Crystal record: In2Al2BAs4P (Cm)

This crystal was derived from In2Al2BP5 (Cm; itself made from AlP by substitution) by replacing 80% of the P by As in an ordered pattern.

How was it computed?
HSE06: hybrid DFT (VASP), gave the structure
r2SCAN: meta-GGA DFT (VASP), relaxed for itself
PET-OMat-S+D3(BJ): machine-learned potential, relaxed for itself

Computing times, on virtual CPUs of a shared Intel Xeon server
Method | k-points | One run
HSE06 (VASP) | 3×3×3 | 7.2 min on 8 CPUs
r2SCAN (VASP) | 6×6×6 | 4.7 min on 4 CPUs
PET-OMat-S+D3(BJ) | n/a | 1.1 s on 1 CPU
One run is the wall time to compute the 10-atom cell from scratch, at fixed geometry with those k-points, plus any analysis of its bands, orbitals and charges, which differs between methods. Semilocal runs correct the energies, forces and stresses of HSE06 (VASP) for a coarse k-mesh, and a single run's time leaves them out.

The formation energy's elemental references include orthorhombic P. The HSE06 k-mesh is coarse, which can put its gap about 0.1 eV off.

Where are the atoms?
data_In2Al2BAs4P
_symmetry_space_group_name_H-M 'Cm'
_symmetry_Int_Tables_number 8
_cell_length_a 13.036
_cell_length_b 3.927
_cell_length_c 9.811
_cell_angle_alpha 90
_cell_angle_beta 118.26
_cell_angle_gamma 90
loop_
_atom_site_label
_atom_site_fract_x
_atom_site_fract_y
_atom_site_fract_z
B1 0.604 0 0.4005
Al1 0.816 0 0.219
Al2 0.3852 0 0.5808
As1 0.6208 0 0.1993
P1 0.1822 0 0.5081
As2 0.7901 0 0.9576
As3 0.4295 0 0.3596
As4 0.9776 0 0.7354
In1 0.0056 0 0.0178
In2 0.1888 0 0.7719

What does the calculation predict?
Method | Band gap (eV) | Formation energy (eV/atom) | Volume per atom (Å³) | Bulk modulus (GPa)
HSE06 | 0.95 | −0.275 | 22.12 | n/a
r2SCAN | 0.48 | −0.287 | 22.24 | n/a
PET-OMat-S+D3(BJ) | n/a | −0.120 | 22.01 | 72

In HSE06 the gap is indirect; the valence edge is mainly As p. PBEsol in the program VASP disagrees on the band gap, giving 0.12 eV. The tight-binding model GFN1-xTB has no result, as it failed a test of convergence.

What is known of its stability?
At 0 K, PET-OMat-S+D3(BJ) finds no imaginary vibration in a supercell of 80 atoms. Its HSE06 energy of mixing from In2Al2BP5 and In2Al2BAs5 in the Cm structure is +24 meV/atom.